Crystal record: Al2NP (P-3m1)

The starting structure is that of BN (P-3m1), with half of the N replaced by P and B replaced by Al in one ordered arrangement.

How was it computed?
rev-vdW-DF2: plane-wave DFT (VASP), gave the structure
LDA: plane-wave DFT (Quantum ESPRESSO), relaxed for itself

Computing times, on virtual CPUs of a shared server
Method | k-points | One run
rev-vdW-DF2 (VASP) | 14×14×6 | not given
LDA (Quantum ESPRESSO) | 14×14×6 | 50 s on 1 CPU
TPSS (VASP) | 14×14×6 | not given
One run is the wall time to compute the 4-atom cell from scratch, at fixed geometry with those k-points, plus any analysis of its bands, orbitals and charges, which differs between methods.

A machine-learned potential finds that this structure, once disturbed, distorts and gains at least 343 meV per atom. The density of states is a broadened average over interpolated bands, and can be 20% or more from the value at the Fermi level itself. The formation energy's elemental references include orthorhombic P. The Fermi velocity is from interpolated bands, which at times puts it 10 to 20% too low.

Where are the atoms?
The crystal is trigonal (P-3m1). Its primitive cell in fractional coordinates:
a, b, c = 2.993, 2.993, 6.101 Å; α, β, γ = 90°, 90°, 120°
N 0 0 0
Al 0.3333 0.6667 0.1975
Al 0.6667 0.3333 0.8025
P 0 0 0.5

What does the calculation predict?
Property | rev-vdW-DF2 | LDA
Formation energy (eV/atom) | −0.384 | −0.491
Volume per atom (Å³) | 11.84 | 11.41
Density of states at E_F (states/eV per atom) | 0.30 | 0.29
Mean Fermi velocity (10⁵ m/s) | 9.7 | 10.1

It has no band gap in rev-vdW-DF2.